Relaxed structures: Fe2CoAlC

Hydrostatic pressure was applied to Fe2CoAlC. The atoms and the lattice relaxed at each pressure.

Fe2CoAlC (P4/mmm), at 1.5 GPa, spin-polarized, relaxed in PBEsol (VASP):
{"group": "P4/mmm", "cell": {"a": 3.692, "c": 3.688}, "sites": [["Al", "1c", 0.5, 0.5, 0], ["C", "1b", 0, 0, 0.5], ["Co", "1a", 0, 0, 0], ["Fe", "2e", 0, 0.5, 0.5]]}

Fe2CoAlC (P4/mmm), at 1.5 GPa, spin-polarized, relaxed in LDA (our DFT code) (doubtful):
{"group": "P4/mmm", "cell": {"a": 3.654, "c": 3.629}, "sites": [["Al", "1c", 0.5, 0.5, 0], ["C", "1b", 0, 0, 0.5], ["Co", "1a", 0, 0, 0], ["Fe", "2e", 0, 0.5, 0.5]]}

Fe2CoAlC (P4/mmm), at 1.5 GPa, spin-polarized, relaxed in r2SCAN (our DFT code) (doubtful):
{"group": "P4/mmm", "cell": {"a": 3.765, "c": 3.777}, "sites": [["Al", "1c", 0.5, 0.5, 0], ["C", "1b", 0, 0, 0.5], ["Co", "1a", 0, 0, 0], ["Fe", "2e", 0, 0.5, 0.5]]}

Fe2CoAlC (P4/mmm), at 3 GPa, spin-polarized, relaxed in PBEsol (VASP):
{"group": "P4/mmm", "cell": {"a": 3.685, "c": 3.679}, "sites": [["Al", "1c", 0.5, 0.5, 0], ["C", "1b", 0, 0, 0.5], ["Co", "1a", 0, 0, 0], ["Fe", "2e", 0, 0.5, 0.5]]}

Fe2CoAlC (P4/mmm), at 3 GPa, spin-polarized, relaxed in LDA (our DFT code) (doubtful):
{"group": "P4/mmm", "cell": {"a": 3.647, "c": 3.621}, "sites": [["Al", "1c", 0.5, 0.5, 0], ["C", "1b", 0, 0, 0.5], ["Co", "1a", 0, 0, 0], ["Fe", "2e", 0, 0.5, 0.5]]}

Fe2CoAlC (P4/mmm), at 3 GPa, spin-polarized, relaxed in r2SCAN (our DFT code) (doubtful):
{"group": "P4/mmm", "cell": {"a": 3.755, "c": 3.769}, "sites": [["Al", "1c", 0.5, 0.5, 0], ["C", "1b", 0, 0, 0.5], ["Co", "1a", 0, 0, 0], ["Fe", "2e", 0, 0.5, 0.5]]}

Fe2CoAlC (P4/mmm), at 6 GPa, spin-polarized, relaxed in PBEsol (VASP):
{"group": "P4/mmm", "cell": {"a": 3.671, "c": 3.66}, "sites": [["Al", "1c", 0.5, 0.5, 0], ["C", "1b", 0, 0, 0.5], ["Co", "1a", 0, 0, 0], ["Fe", "2e", 0, 0.5, 0.5]]}

Fe2CoAlC (P4/mmm), at 6 GPa, spin-polarized, relaxed in LDA (our DFT code) (doubtful):
{"group": "P4/mmm", "cell": {"a": 3.636, "c": 3.608}, "sites": [["Al", "1c", 0.5, 0.5, 0], ["C", "1b", 0, 0, 0.5], ["Co", "1a", 0, 0, 0], ["Fe", "2e", 0, 0.5, 0.5]]}

Fe2CoAlC (P4/mmm), at 6 GPa, spin-polarized, relaxed in r2SCAN (our DFT code) (doubtful):
{"group": "P4/mmm", "cell": {"a": 3.736, "c": 3.754}, "sites": [["Al", "1c", 0.5, 0.5, 0], ["C", "1b", 0, 0, 0.5], ["Co", "1a", 0, 0, 0], ["Fe", "2e", 0, 0.5, 0.5]]}
